Relaxed structures: Ta2Ru

The crystal structure of Ta2Ru was changed from I4/mmm to P-3m1 or P4/mmm. The composition was held, and the atoms and the lattice relaxed within each structure's symmetry.

Ta2Ru (I4/mmm), relaxed in WC (Quantum ESPRESSO):
{"group": "I4/mmm", "cell": {"a": 3.181, "c": 9.678}, "sites": [["Ru", "2a", 0, 0, 0], ["Ta", "4e", 0, 0, 0.3373]]}

Ta2Ru (I4/mmm), relaxed in MS0 (VASP):
{"group": "I4/mmm", "cell": {"a": 3.165, "c": 9.697}, "sites": [["Ru", "2a", 0, 0, 0], ["Ta", "4e", 0, 0, 0.3363]]}

Ta2Ru (P-3m1), relaxed in MS0 (VASP):
{"group": "P-3m1", "cell": {"a": 4.493, "c": 5.503}, "sites": [["Ru", "2d", "1/3", "2/3", 0.6602], ["Ta", "1a", 0, 0, 0], ["Ta", "1b", 0, 0, 0.5], ["Ta", "2d", "1/3", "2/3", 0.1669]]}

Ta2Ru (P4/mmm), relaxed in WC (Quantum ESPRESSO):
{"group": "P4/mmm", "cell": {"a": 3.187, "c": 9.631}, "sites": [["Ru", "2h", 0.5, 0.5, 0.1583], ["Ta", "1a", 0, 0, 0], ["Ta", "1d", 0.5, 0.5, 0.5], ["Ta", "2g", 0, 0, 0.3291]]}

Ta2Ru (P4/mmm), relaxed in MS0 (VASP):
{"group": "P4/mmm", "cell": {"a": 3.176, "c": 9.623}, "sites": [["Ru", "2h", 0.5, 0.5, 0.1584], ["Ta", "1a", 0, 0, 0], ["Ta", "1d", 0.5, 0.5, 0.5], ["Ta", "2g", 0, 0, 0.3316]]}
